Relaxed structures: Ta3NbV

Films of Ta3NbV with (010) faces were cut to different thicknesses. Each has the bulk's composition, and bare surfaces. Indices refer to the conventional cell of the ordered crystal (C2/m). The in-plane lattice was held at the bulk's, and all atoms relaxed.

The (010) surface of Ta3NbV (C2/m), 4.5 Å film, relaxed in r2SCAN:
20
Lattice="5.6412 -0.0119 0 -1.8882 13.2877 0 0 0 15.2724" pbc="T T F"
Nb 4.278 3.949 6.417
Nb -0.525 9.326 6.417
Ta 3.286 6.584 6.515
Ta 0.467 6.692 6.515
Ta 5.169 1.339 6.664
Ta 1.431 3.933 6.671
Ta 2.322 9.343 6.671
Ta -1.416 11.937 6.664
V 2.387 1.222 6.756
V 1.366 12.054 6.756
V 2.31 5.41 8.516
V 1.443 7.866 8.516
Ta 3.266 2.699 8.602
Ta -0.472 5.293 8.608
Ta 4.225 7.983 8.608
Ta 0.487 10.577 8.602
Ta 1.411 0.048 8.757
Ta 2.342 13.228 8.757
Nb 0.419 2.683 8.855
Nb 3.334 10.593 8.855

The (010) surface of Ta3NbV (C2/m), 4.5 Å film, relaxed in PBEsol:
20
Lattice="5.5894 0 0 -1.8431 13.1791 0 0 0 15.2724" pbc="T T F"
Nb 4.225 3.925 6.457
Ta 3.27 6.548 6.515
Ta 0.476 6.631 6.515
Nb -0.479 9.254 6.457
Ta 1.422 3.901 6.635
Ta 2.324 9.278 6.635
Ta 5.119 1.327 6.65
Ta -1.372 11.852 6.65
V 2.349 1.239 6.778
V 1.397 11.94 6.778
V 2.319 5.35 8.495
V 1.428 7.829 8.495
Ta 3.245 2.689 8.637
Ta -0.451 5.262 8.622
Ta 4.197 7.917 8.622
Ta 0.501 10.491 8.637
Ta 1.398 0.041 8.757
Nb 0.443 2.664 8.816
Nb 3.303 10.515 8.816
Ta 2.349 13.138 8.757

The (010) surface of Ta3NbV (C2/m), 6.8 Å film, relaxed in r2SCAN:
30
Lattice="5.6412 -0.0119 0 -1.8882 13.2877 0 0 0 17.5447" pbc="T T F"
Nb 4.262 3.996 6.464
Nb -0.509 9.28 6.464
V 2.437 1.18 6.633
Ta 5.168 1.346 6.556
Ta 1.464 3.99 6.623
Ta 3.259 6.565 6.566
Ta 0.494 6.71 6.566
Ta 2.289 9.286 6.623
Ta -1.415 11.929 6.556
V 1.316 12.096 6.633
Ta 1.417 0.017 8.772
Nb 0.483 2.663 8.772
Ta 3.296 2.664 8.772
Ta -0.459 5.315 8.772
V 2.344 5.348 8.772
V 1.409 7.927 8.772
Ta 4.212 7.961 8.772
Ta 0.456 10.612 8.772
Nb 3.269 10.612 8.772
Ta 2.336 13.259 8.772
V 2.437 1.18 10.912
Ta 1.464 3.99 10.922
Ta 2.289 9.286 10.922
V 1.316 12.096 10.912
Ta 5.168 1.346 10.989
Ta 3.259 6.565 10.979
Ta 0.494 6.71 10.979
Ta -1.415 11.929 10.989
Nb 4.262 3.996 11.081
Nb -0.509 9.28 11.081

The (010) surface of Ta3NbV (C2/m), 6.8 Å film, relaxed in PBEsol:
30
Lattice="5.5894 0 0 -1.8431 13.1791 0 0 0 17.5447" pbc="T T F"
Nb 4.216 3.967 6.491
Nb -0.47 9.212 6.491
V 2.399 1.197 6.643
Ta 5.121 1.339 6.558
Ta 1.445 3.957 6.615
Ta 3.244 6.533 6.572
Ta 0.502 6.646 6.572
Ta 2.301 9.222 6.615
Ta -1.375 11.84 6.558
V 1.347 11.982 6.643
Ta 1.405 0.021 8.772
Nb 0.479 2.642 8.772
Ta 3.263 2.651 8.772
Ta -0.448 5.269 8.772
V 2.331 5.311 8.772
V 1.416 7.868 8.772
Ta 4.195 7.91 8.772
Ta 0.483 10.528 8.772
Nb 3.267 10.537 8.772
Ta 2.341 13.159 8.772
V 2.399 1.197 10.902
Ta 1.445 3.957 10.93
Ta 2.301 9.222 10.93
V 1.347 11.982 10.902
Ta 5.121 1.339 10.987
Ta 3.244 6.533 10.973
Ta 0.502 6.646 10.973
Ta -1.375 11.84 10.987
Nb 4.216 3.967 11.054
Nb -0.47 9.212 11.054

The (010) surface of Ta3NbV (C2/m), 9.1 Å film, relaxed in r2SCAN:
40
Lattice="5.6412 -0.0119 0 -1.8882 13.2877 0 0 0 19.8171" pbc="T T F"
Nb 4.238 3.959 6.461
Nb -0.485 9.317 6.461
Ta 5.165 1.324 6.608
Ta 1.447 3.981 6.63
Ta 3.26 6.562 6.551
Ta 0.493 6.714 6.551
Ta 2.306 9.295 6.63
Ta -1.412 11.951 6.608
V 2.421 1.194 6.713
V 1.331 12.082 6.713
Ta -0.476 5.306 8.713
V 2.325 5.352 8.696
V 1.428 7.924 8.696
Ta 4.229 7.969 8.713
Ta 1.427 0.031 8.825
Nb 0.473 2.656 8.778
Ta 3.275 2.655 8.761
Ta 0.477 10.621 8.761
Nb 3.28 10.619 8.778
Ta 2.326 13.244 8.825
Nb 4.224 3.976 11.039
Ta 3.27 6.601 10.992
Ta 0.483 6.675 10.992
Nb -0.471 9.3 11.039
V 2.372 1.28 11.121
Ta 5.173 1.325 11.104
Ta 1.422 3.977 11.056
Ta 2.331 9.299 11.056
Ta -1.42 11.95 11.104
V 1.381 11.996 11.121
V 2.276 5.438 13.104
V 1.477 7.838 13.104
Ta 3.25 2.651 13.187
Ta -0.468 5.308 13.209
Ta 4.221 7.968 13.209
Ta 0.503 10.625 13.187
Ta 1.437 0.07 13.266
Ta 2.316 13.206 13.266
Nb 0.46 2.673 13.356
Nb 3.293 10.603 13.356

The (010) surface of Ta3NbV (C2/m), 9.1 Å film, relaxed in PBEsol:
40
Lattice="5.5894 0 0 -1.8431 13.1791 0 0 0 19.8171" pbc="T T F"
Nb 4.206 3.937 6.495
Nb -0.46 9.242 6.495
Ta 5.116 1.32 6.619
Ta 1.439 3.951 6.633
Ta 3.244 6.526 6.559
Ta 0.502 6.653 6.559
Ta 2.307 9.228 6.633
Ta -1.37 11.859 6.619
V 2.396 1.191 6.721
V 1.35 11.988 6.721
Ta -0.458 5.265 8.724
V 2.316 5.315 8.705
V 1.43 7.864 8.705
Ta 4.204 7.915 8.724
Ta 1.414 0.031 8.835
Nb 0.476 2.637 8.783
Ta 3.252 2.643 8.769
Ta 0.495 10.536 8.769
Nb 3.27 10.542 8.783
Ta 2.332 13.148 8.835
Ta 1.416 3.946 11.048
Nb 4.192 3.953 11.034
Ta 0.492 6.621 10.982
Ta 3.254 6.559 10.982
Nb -0.445 9.226 11.034
Ta 2.33 9.233 11.048
V 2.352 1.274 11.112
Ta 5.126 1.325 11.093
Ta -1.379 11.854 11.093
V 1.395 11.905 11.112
V 2.272 5.399 13.096
V 1.474 7.781 13.096
Ta 3.229 2.638 13.184
Ta -0.448 5.269 13.198
Ta 4.194 7.91 13.198
Ta 0.517 10.541 13.184
Ta 1.424 0.063 13.258
Nb 0.462 2.653 13.322
Nb 3.285 10.526 13.322
Ta 2.322 13.116 13.258
